Relaxed structures: TaWS5

Hydrostatic pressure was applied to TaWS5. The atoms and the lattice relaxed at each pressure.

TaWS5 (C2/c), unstable to distortion according to a learned potential, relaxed in mBEEF (VASP):
{"group": "C2/c", "cell": {"a": 10.126, "b": 7.397, "c": 8.684, "beta": 113.55}, "sites": [["S", "4e", 0, 0.1089, 0.25], ["S", "8f", 0.0224, 0.3133, 0.9736], ["S", "8f", 0.2472, 0.4593, 0.3669], ["Ta", "4e", 0, 0.4434, 0.25], ["W", "4a", 0, 0, 0]]}

TaWS5 (C2/c), at 1.5 GPa, relaxed in r2SCAN (VASP):
{"group": "C2/c", "cell": {"a": 10.069, "b": 7.37, "c": 8.657, "beta": 112.92}, "sites": [["S", "4e", 0, 0.1085, 0.25], ["S", "8f", 0.0313, 0.3143, 0.9732], ["S", "8f", 0.2491, 0.4503, 0.3649], ["Ta", "4e", 0, 0.4437, 0.25], ["W", "4a", 0, 0, 0]]}

TaWS5 (C2/c), at 1.5 GPa, relaxed in PBEsol (VASP):
{"group": "C2/c", "cell": {"a": 9.977, "b": 7.317, "c": 8.59, "beta": 112.46}, "sites": [["S", "4e", 0, 0.1101, 0.25], ["S", "8f", 0.0325, 0.3169, 0.9753], ["S", "8f", 0.2496, 0.0506, 0.6334], ["Ta", "4e", 0, 0.4438, 0.25], ["W", "4a", 0, 0, 0]]}

TaWS5 (C2/c), at 1.5 GPa, relaxed in mBEEF (VASP):
{"group": "C2/c", "cell": {"a": 10.062, "b": 7.36, "c": 8.637, "beta": 113.27}, "sites": [["S", "4e", 0, 0.1093, 0.25], ["S", "8f", 0.0253, 0.3142, 0.9739], ["S", "8f", 0.248, 0.4566, 0.3663], ["Ta", "4e", 0, 0.4436, 0.25], ["W", "4a", 0, 0, 0]]}

TaWS5 (C2/c), at 3 GPa, relaxed in r2SCAN (VASP):
{"group": "C2/c", "cell": {"a": 9.996, "b": 7.326, "c": 8.616, "beta": 112.57}, "sites": [["S", "4e", 0, 0.1087, 0.25], ["S", "8f", 0.0358, 0.3151, 0.9739], ["S", "8f", 0.2499, 0.0537, 0.6359], ["Ta", "4e", 0, 0.4438, 0.25], ["W", "4a", 0, 0, 0]]}

TaWS5 (C2/c), at 3 GPa, relaxed in PBEsol (VASP):
{"group": "C2/c", "cell": {"a": 9.902, "b": 7.265, "c": 8.556, "beta": 112.07}, "sites": [["S", "4e", 0, 0.1097, 0.25], ["S", "8f", 0.0377, 0.3177, 0.9763], ["S", "8f", 0.2488, 0.0553, 0.634], ["Ta", "4e", 0, 0.4437, 0.25], ["W", "4a", 0, 0, 0]]}

TaWS5 (C2/c), at 3 GPa, relaxed in mBEEF (VASP):
{"group": "C2/c", "cell": {"a": 9.999, "b": 7.323, "c": 8.593, "beta": 112.97}, "sites": [["S", "4e", 0, 0.1097, 0.25], ["S", "8f", 0.0284, 0.3149, 0.9743], ["S", "8f", 0.2487, 0.4538, 0.3656], ["Ta", "4e", 0, 0.4437, 0.25], ["W", "4a", 0, 0, 0]]}

TaWS5 (C2/c), at 4.5 GPa, relaxed in r2SCAN (VASP):
{"group": "C2/c", "cell": {"a": 9.927, "b": 7.276, "c": 8.583, "beta": 112.26}, "sites": [["S", "4e", 0, 0.1084, 0.25], ["S", "8f", 0.0409, 0.3159, 0.9748], ["S", "8f", 0.249, 0.0581, 0.6367], ["Ta", "4e", 0, 0.4439, 0.25], ["W", "4a", 0, 0, 0]]}

TaWS5 (C2/c), at 4.5 GPa, relaxed in PBEsol (VASP):
{"group": "C2/c", "cell": {"a": 9.829, "b": 7.199, "c": 8.532, "beta": 111.71}, "sites": [["S", "4e", 0, 0.1085, 0.25], ["S", "8f", 0.0441, 0.3188, 0.9776], ["S", "8f", 0.2478, 0.0608, 0.6348], ["Ta", "4e", 0, 0.4435, 0.25], ["W", "4a", 0, 0, 0]]}

TaWS5 (C2/c), at 4.5 GPa, relaxed in mBEEF (VASP):
{"group": "C2/c", "cell": {"a": 9.933, "b": 7.286, "c": 8.553, "beta": 112.65}, "sites": [["S", "4e", 0, 0.1101, 0.25], ["S", "8f", 0.032, 0.3156, 0.9749], ["S", "8f", 0.2496, 0.4507, 0.365], ["Ta", "4e", 0, 0.4439, 0.25], ["W", "4a", 0, 0, 0]]}
